Relaxed structures: TiSi

A uniaxial stress strained TiSi along [001]. Positive strain is tensile. The atoms and the rest of the lattice relaxed, so that the only stress is the imposed one.

TiSi (Pnma), -1% uniaxial strain along [001], relaxed in r2SCAN (VASP):
{"group": "Pnma", "cell": {"a": 6.528, "b": 3.64, "c": 4.941}, "sites": [["Si", "4c", 0.0432, 0.25, 0.6454], ["Ti", "4c", 0.1776, 0.25, 0.1295]]}

TiSi (Pnma), -1% uniaxial strain along [001], relaxed in PBEsol (VASP):
{"group": "Pnma", "cell": {"a": 6.473, "b": 3.628, "c": 4.914}, "sites": [["Si", "4c", 0.0434, 0.25, 0.6473], ["Ti", "4c", 0.1778, 0.25, 0.1305]]}

TiSi (Pnma), +1% uniaxial strain along [001], relaxed in r2SCAN (VASP):
{"group": "Pnma", "cell": {"a": 6.493, "b": 3.628, "c": 5.041}, "sites": [["Si", "4c", 0.0444, 0.25, 0.6438], ["Ti", "4c", 0.1746, 0.25, 0.1275]]}

TiSi (Pnma), +1% uniaxial strain along [001], relaxed in PBEsol (VASP):
{"group": "Pnma", "cell": {"a": 6.438, "b": 3.615, "c": 5.013}, "sites": [["Si", "4c", 0.0446, 0.25, 0.6457], ["Ti", "4c", 0.1748, 0.25, 0.1284]]}

TiSi (Pnma), +2% uniaxial strain along [001], relaxed in r2SCAN (VASP):
{"group": "Pnma", "cell": {"a": 6.479, "b": 3.621, "c": 5.091}, "sites": [["Si", "4c", 0.0449, 0.25, 0.6432], ["Ti", "4c", 0.1733, 0.25, 0.1264]]}

TiSi (Pnma), +2% uniaxial strain along [001], relaxed in PBEsol (VASP):
{"group": "Pnma", "cell": {"a": 6.424, "b": 3.609, "c": 5.063}, "sites": [["Si", "4c", 0.0451, 0.25, 0.645], ["Ti", "4c", 0.1734, 0.25, 0.1273]]}

TiSi (Pnma), +2% uniaxial strain along [001], other dimensions held, relaxed in r2SCAN (VASP):
{"group": "Pnma", "cell": {"a": 6.509, "b": 3.634, "c": 5.091}, "sites": [["Si", "4c", 0.0448, 0.25, 0.6433], ["Ti", "4c", 0.1738, 0.25, 0.1268]]}

TiSi (Pnma), +2% uniaxial strain along [001], other dimensions held, relaxed in PBEsol (VASP):
{"group": "Pnma", "cell": {"a": 6.455, "b": 3.622, "c": 5.063}, "sites": [["Si", "4c", 0.0449, 0.25, 0.6452], ["Ti", "4c", 0.174, 0.25, 0.1276]]}
